Relaxed structures: Ti5Ru4Ga

One point defect at a time was put into Ti5Ru4Ga: Ru-on-Ga antisite; Ru vacancy (site 1 of 2); Ru vacancy (site 2 of 2). The perfect cell has 40 atoms. Its lattice was held, and the atoms relaxed.

Ti5Ru4Ga (P4/mmm), relaxed in r2SCAN+rVV10:
{"group": "P4/mmm", "cell": {"a": 3.076, "c": 15.315}, "sites": [["Ga", "1d", 0.5, 0.5, 0.5], ["Ru", "2h", 0.5, 0.5, 0.0994], ["Ru", "2h", 0.5, 0.5, 0.2985], ["Ti", "1a", 0, 0, 0], ["Ti", "2g", 0, 0, 0.1979], ["Ti", "2g", 0, 0, 0.3939]]}

A neutral Ru-on-Ga antisite in Ti5Ru4Ga (P4/mmm), 40-atom cell, relaxed in r2SCAN:
{"group": "I4/mmm", "cell": {"a": 6.168, "c": 30.731}, "sites": [["Ga", "2a", 0, 0, 0], ["Ga", "4c", 0, 0.5, 0], ["Ru", "2b", 0, 0, 0.5], ["Ru", "4e", 0, 0, 0.1006], ["Ru", "4e", 0, 0, 0.2002], ["Ru", "4e", 0, 0, 0.2996], ["Ru", "4e", 0, 0, 0.3993], ["Ru", "8g", 0, 0.5, 0.1002], ["Ru", "8g", 0, 0.5, 0.2002], ["Ti", "8f", 0.25, 0.25, 0.25], ["Ti", "16m", 0.2479, 0.2479, 0.4475], ["Ti", "16m", 0.2499, 0.2499, 0.151]]}

A neutral Ru-on-Ga antisite in Ti5Ru4Ga (P4/mmm), 40-atom cell, relaxed in PBEsol:
{"group": "I4/mmm", "cell": {"a": 6.121, "c": 30.607}, "sites": [["Ga", "2a", 0, 0, 0], ["Ga", "4c", 0, 0.5, 0], ["Ru", "2b", 0, 0, 0.5], ["Ru", "4e", 0, 0, 0.1009], ["Ru", "4e", 0, 0, 0.2003], ["Ru", "4e", 0, 0, 0.2996], ["Ru", "4e", 0, 0, 0.3992], ["Ru", "8g", 0, 0.5, 0.1005], ["Ru", "8g", 0, 0.5, 0.2003], ["Ti", "8f", 0.25, 0.25, 0.25], ["Ti", "16m", 0.2479, 0.2479, 0.4473], ["Ti", "16m", 0.2499, 0.2499, 0.1511]]}

A neutral Ru-on-Ga antisite in Ti5Ru4Ga (P4/mmm), 40-atom cell, relaxed in r2SCAN+rVV10:
{"group": "I4/mmm", "cell": {"a": 6.153, "c": 30.63}, "sites": [["Ga", "2a", 0, 0, 0], ["Ga", "4c", 0, 0.5, 0], ["Ru", "2b", 0, 0, 0.5], ["Ru", "4e", 0, 0, 0.1005], ["Ru", "4e", 0, 0, 0.2002], ["Ru", "4e", 0, 0, 0.2996], ["Ru", "4e", 0, 0, 0.3993], ["Ru", "8g", 0, 0.5, 0.1002], ["Ru", "8g", 0, 0.5, 0.2002], ["Ti", "8f", 0.25, 0.25, 0.25], ["Ti", "16m", 0.2479, 0.2479, 0.4476], ["Ti", "16m", 0.2499, 0.2499, 0.151]]}

A neutral Ru vacancy (site 1 of 2) in Ti5Ru4Ga (P4/mmm), 40-atom cell, relaxed in r2SCAN:
{"group": "I4mm", "cell": {"a": 6.168, "c": 30.731}, "sites": [["Ga", "2a", 0, 0, 0.0005], ["Ga", "2a", 0, 0, 0.4989], ["Ga", "4b", 0, 0.5, 0.4997], ["Ru", "2a", 0, 0, 0.1001], ["Ru", "2a", 0, 0, 0.1999], ["Ru", "2a", 0, 0, 0.4004], ["Ru", "2a", 0, 0, 0.601], ["Ru", "2a", 0, 0, 0.7014], ["Ru", "2a", 0, 0, 0.7998], ["Ru", "2a", 0, 0, 0.8982], ["Ru", "4b", 0, 0.5, 0.1007], ["Ru", "4b", 0, 0.5, 0.2004], ["Ru", "4b", 0, 0.5, 0.2997], ["Ru", "4b", 0, 0.5, 0.3993], ["Ti", "8c", 0.2437, 0.2437, 0.3474], ["Ti", "8c", 0.2444, 0.2444, 0.2513], ["Ti", "8c", 0.2482, 0.2482, 0.9462], ["Ti", "8c", 0.2494, 0.2494, 0.6519], ["Ti", "8c", 0.2495, 0.2495, 0.5533]]}

A neutral Ru vacancy (site 1 of 2) in Ti5Ru4Ga (P4/mmm), 40-atom cell, relaxed in PBEsol:
{"group": "I4mm", "cell": {"a": 6.121, "c": 30.607}, "sites": [["Ga", "2a", 0, 0, 0.0005], ["Ga", "2a", 0, 0, 0.4988], ["Ga", "4b", 0, 0.5, 0.4996], ["Ru", "2a", 0, 0, 0.1004], ["Ru", "2a", 0, 0, 0.2], ["Ru", "2a", 0, 0, 0.4001], ["Ru", "2a", 0, 0, 0.6014], ["Ru", "2a", 0, 0, 0.7016], ["Ru", "2a", 0, 0, 0.7997], ["Ru", "2a", 0, 0, 0.8977], ["Ru", "4b", 0, 0.5, 0.1011], ["Ru", "4b", 0, 0.5, 0.2006], ["Ru", "4b", 0, 0.5, 0.2996], ["Ru", "4b", 0, 0.5, 0.3989], ["Ti", "8c", 0.2435, 0.2435, 0.3473], ["Ti", "8c", 0.2444, 0.2444, 0.2513], ["Ti", "8c", 0.248, 0.248, 0.9459], ["Ti", "8c", 0.2494, 0.2494, 0.5536], ["Ti", "8c", 0.2494, 0.2494, 0.652]]}

A neutral Ru vacancy (site 1 of 2) in Ti5Ru4Ga (P4/mmm), 40-atom cell, relaxed in r2SCAN+rVV10:
{"group": "I4mm", "cell": {"a": 6.153, "c": 30.63}, "sites": [["Ga", "2a", 0, 0, 0.0004], ["Ga", "2a", 0, 0, 0.4989], ["Ga", "4b", 0, 0.5, 0.4997], ["Ru", "2a", 0, 0, 0.1001], ["Ru", "2a", 0, 0, 0.1999], ["Ru", "2a", 0, 0, 0.4004], ["Ru", "2a", 0, 0, 0.6009], ["Ru", "2a", 0, 0, 0.7014], ["Ru", "2a", 0, 0, 0.7998], ["Ru", "2a", 0, 0, 0.8983], ["Ru", "4b", 0, 0.5, 0.1006], ["Ru", "4b", 0, 0.5, 0.2004], ["Ru", "4b", 0, 0.5, 0.2998], ["Ru", "4b", 0, 0.5, 0.3994], ["Ti", "8c", 0.2436, 0.2436, 0.3475], ["Ti", "8c", 0.2443, 0.2443, 0.2513], ["Ti", "8c", 0.2482, 0.2482, 0.9463], ["Ti", "8c", 0.2494, 0.2494, 0.6518], ["Ti", "8c", 0.2495, 0.2495, 0.5532]]}

A neutral Ru vacancy (site 2 of 2) in Ti5Ru4Ga (P4/mmm), 40-atom cell, relaxed in r2SCAN:
{"group": "I4mm", "cell": {"a": 6.168, "c": 30.731}, "sites": [["Ga", "2a", 0, 0, 0.5002], ["Ga", "2a", 0, 0, 0.9978], ["Ga", "4b", 0, 0.5, 0.4989], ["Ru", "2a", 0, 0, 0.1005], ["Ru", "2a", 0, 0, 0.2001], ["Ru", "2a", 0, 0, 0.2991], ["Ru", "2a", 0, 0, 0.6004], ["Ru", "2a", 0, 0, 0.7006], ["Ru", "2a", 0, 0, 0.8008], ["Ru", "2a", 0, 0, 0.9001], ["Ru", "4b", 0, 0.5, 0.1005], ["Ru", "4b", 0, 0.5, 0.2005], ["Ru", "4b", 0, 0.5, 0.3], ["Ru", "4b", 0, 0.5, 0.3996], ["Ti", "8c", 0.2429, 0.2429, 0.4453], ["Ti", "8c", 0.2439, 0.2439, 0.3504], ["Ti", "8c", 0.2487, 0.2487, 0.0528], ["Ti", "8c", 0.2493, 0.2493, 0.7508], ["Ti", "8c", 0.2499, 0.2499, 0.1513]]}

A neutral Ru vacancy (site 2 of 2) in Ti5Ru4Ga (P4/mmm), 40-atom cell, relaxed in PBEsol:
{"group": "I4mm", "cell": {"a": 6.121, "c": 30.607}, "sites": [["Ga", "2a", 0, 0, 0.5004], ["Ga", "2a", 0, 0, 0.9974], ["Ga", "4b", 0, 0.5, 0.4988], ["Ru", "2a", 0, 0, 0.1009], ["Ru", "2a", 0, 0, 0.2002], ["Ru", "2a", 0, 0, 0.299], ["Ru", "2a", 0, 0, 0.6006], ["Ru", "2a", 0, 0, 0.7007], ["Ru", "2a", 0, 0, 0.8009], ["Ru", "2a", 0, 0, 0.8997], ["Ru", "4b", 0, 0.5, 0.1008], ["Ru", "4b", 0, 0.5, 0.2006], ["Ru", "4b", 0, 0.5, 0.3], ["Ru", "4b", 0, 0.5, 0.3993], ["Ti", "8c", 0.2422, 0.2422, 0.445], ["Ti", "8c", 0.2439, 0.2439, 0.3503], ["Ti", "8c", 0.2485, 0.2485, 0.053], ["Ti", "8c", 0.2493, 0.2493, 0.7508], ["Ti", "8c", 0.25, 0.25, 0.1514]]}

A neutral Ru vacancy (site 2 of 2) in Ti5Ru4Ga (P4/mmm), 40-atom cell, relaxed in r2SCAN+rVV10:
{"group": "I4mm", "cell": {"a": 6.153, "c": 30.63}, "sites": [["Ga", "2a", 0, 0, 0.5004], ["Ga", "2a", 0, 0, 0.9977], ["Ga", "4b", 0, 0.5, 0.4989], ["Ru", "2a", 0, 0, 0.1005], ["Ru", "2a", 0, 0, 0.2001], ["Ru", "2a", 0, 0, 0.2991], ["Ru", "2a", 0, 0, 0.6003], ["Ru", "2a", 0, 0, 0.7005], ["Ru", "2a", 0, 0, 0.8009], ["Ru", "2a", 0, 0, 0.9002], ["Ru", "4b", 0, 0.5, 0.1005], ["Ru", "4b", 0, 0.5, 0.2004], ["Ru", "4b", 0, 0.5, 0.3001], ["Ru", "4b", 0, 0.5, 0.3996], ["Ti", "8c", 0.2426, 0.2426, 0.4454], ["Ti", "8c", 0.2438, 0.2438, 0.3505], ["Ti", "8c", 0.2486, 0.2486, 0.0526], ["Ti", "8c", 0.2493, 0.2493, 0.7508], ["Ti", "8c", 0.25, 0.25, 0.1513]]}
